GdIrGe (Pnma)

The starting structure is Materials Project mp-1102413.

Method
VASP relaxed the atoms and the lattice in PBE+U, with PBE PAW potentials (Ge_d, Gd, Ir), a 520 eV cutoff, Gaussian smearing of 0.1 eV, U = 6 eV on Gd f and 4×6×4 k-points along the computed cell's own vectors. The spins are collinear and spin–orbit coupling is left out, so no moment has an orbital part. An atom's moment is the part within a sphere round it, so the atoms' moments needn't add up to the cell's. In a test, a search of spin orders like the one below ended with antiparallel spins for three in four known antiferromagnets, and with parallel ones for seven in eight ferromagnets.

Computing times, on virtual CPUs of a shared Intel Xeon server
Method | k-points | Work | Runs | Total CPU time
PBE+U (VASP) | 4×6×4 | 1 cell of 12 atoms, relaxed | 8 | 26 h
A total includes any relaxation, mostly from another method's geometry, and further runs for band edges, spin states, other properties or references, whose cells and meshes can differ.

The PBE+U formation energy is against the pure elements, each relaxed by the same method, and has no fitted corrections. In a test on known compounds, such values lay typically 0.05 eV per atom from measured enthalpies, and over 0.18 in one case of ten. It doesn't show whether the crystal is stable against other compounds.

Structure
The crystal is orthorhombic (Pnma). Its 12-atom cell in JSON:
{"lattice_angstrom": [[6.9972, 0.0, 0.0], [0.0, 4.3813, 0.0], [0.0, 0.0, 7.6109]], "species": ["Ge", "Ge", "Ge", "Ge", "Gd", "Gd", "Gd", "Gd", "Ir", "Ir", "Ir", "Ir"], "fractional": [[0.2968, 0.25, 0.3942], [0.7968, 0.25, 0.1058], [0.7032, 0.75, 0.6058], [0.2032, 0.75, 0.8942], [0.999, 0.25, 0.6923], [0.499, 0.25, 0.8077], [0.001, 0.75, 0.3077], [0.501, 0.75, 0.1923], [0.1632, 0.25, 0.0688], [0.6632, 0.25, 0.4312], [0.8368, 0.75, 0.9312], [0.3368, 0.75, 0.5688]]}

Spin moments in μB, in the same order of atoms:
PBE+U: 0.01 −0.01 −0.01 0.01 6.90 −6.90 −6.90 6.90 0.00 0.00 0.00 0.00

Results
Property | Method and value
Net spin moment of the 12-atom cell | PBE+U gives 0.00 μB
Formation energy | PBE+U gives −0.858 eV/atom
Volume | PBE+U gives 19.44 Å³ per atom

In PBE+U the state given has antiparallel spins that cancel, and no gap or one of under 0.1 eV. Its spins started with sizes of 7 μB on Gd. The crystal was first relaxed from a start with parallel spins, and two other patterns of signs were then tried at that geometry. The lower lay 2 meV per atom of Gd below the first state, so it was relaxed in its turn and is the one given. The first had parallel spins, with a net moment of 28.49 μB for this cell. So small a difference leaves the true order open. The relaxation kept the symmetry of the atoms and their starting spins. Any distortions of under 0.02 Å were then averaged out.